Relaxed structures: LaAlO3

Hydrostatic pressure was applied to LaAlO3. The atoms and the lattice relaxed at each pressure.

LaAlO3 (Imma), at 1.5 GPa, relaxed in PBEsol (VASP):
{"group": "Imma", "cell": {"a": 5.325, "b": 7.52, "c": 5.349}, "sites": [["Al", "4b", 0, 0, 0.5], ["La", "4e", 0, 0.25, 0.9988], ["O", "4e", 0, 0.25, 0.4571], ["O", "8g", 0.25, 0.0221, 0.75]]}

LaAlO3 (Imma), at 3 GPa, relaxed in PBEsol (VASP):
{"group": "Imma", "cell": {"a": 5.313, "b": 7.502, "c": 5.335}, "sites": [["Al", "4b", 0, 0, 0.5], ["La", "4e", 0, 0.25, 0.9989], ["O", "4e", 0, 0.25, 0.4585], ["O", "8g", 0.25, 0.0213, 0.75]]}

LaAlO3 (Imma), at 4.5 GPa, relaxed in PBEsol (VASP):
{"group": "Imma", "cell": {"a": 5.3, "b": 7.484, "c": 5.322}, "sites": [["Al", "4b", 0, 0, 0.5], ["La", "4e", 0, 0.25, 0.9991], ["O", "4e", 0, 0.25, 0.4598], ["O", "8g", 0.25, 0.0206, 0.75]]}
